Orthorhombic CaZnO2 from first principles

CaZnO2 was derived from SrZnO2 (Pnma) by replacing Sr by Ca.

Method
Our DFT code relaxed the cell in r2SCAN, with our DFT code's soft PAW datasets, plane waves to 500 eV, Gaussian smearing of 0.02 eV. That geometry also served for the hybrid HSE06 (VASP).

Computing times, on virtual CPUs of a shared Intel Xeon server
Method | k-points | One run
r2SCAN (our DFT code) | 4×7×2 | 2.8 min on 2 CPUs
MS1 (VASP) | 4×7×2 | not given
r2SCAN+D3(BJ) (our DFT code) | 4×7×2 | 60 s on 1 CPU
HSE06 (VASP) | 2×4×1 | not given
DD-r2SCANH (VASP) | 2×4×1 | not given
One run is the wall time to compute the 16-atom cell from scratch, at fixed geometry with those k-points, plus any analysis of its bands, orbitals and charges, which differs between methods. One run of DD-r2SCANH (VASP) leaves out the run for its permittivity.

For the thermal conductivity, force constants were fitted to randomly displaced supercells, with k-meshes of their own, for the phonons' Boltzmann equation with three-phonon, four-phonon and isotope scattering. The crystal is perfect, ordered and at its 0 K volume, and conduction and scattering by electrons are left out. With r2SCAN or PBEsol, half of about 90 measured crystals came within a fifth and nine in ten within a factor of 2, not counting the softest and most anharmonic, for which no value is given. Heat that tunnels between modes is added, by Wigner's formula. Where vibrations are sensitive to thermal motion, as here, PBEsol has typically come out a sixth too low. A random alloy can conduct several times less than an ordered one, and tens of times less if its masses differ widely. A learned potential lacks long-range dipole forces, and is typically 10 to 25% from DFT.

Structure
Orthorhombic, Pnma (No. 62), with a = 5.579 Å, b = 3.184 Å, c = 10.709 Å
O 4c (0.108, 1/4, 0.2553), 4c (0.247, 1/4, 0.5197)
Zn 4c (0.371, 1/4, 0.1112)
Ca 4c (0.125, 1/4, 0.8583)

Stability
At 0 K, r2SCAN finds no imaginary vibration at the zone centre.

Properties
Property | Method and value
Band gap (eV) | r2SCAN gives 2.68, HSE06 gives 3.75
Formation energy (eV/atom) | r2SCAN gives −2.392
Volume per atom (Å³) | r2SCAN gives 11.89
Mean lattice thermal conductivity at 300 K (W/(m K)) | r2SCAN gives 3.41

In r2SCAN the gap is nearly direct; the valence edge is mainly O p. The hybrid DD-r2SCANH in the program VASP disagrees on the band gap, giving 4.86 eV.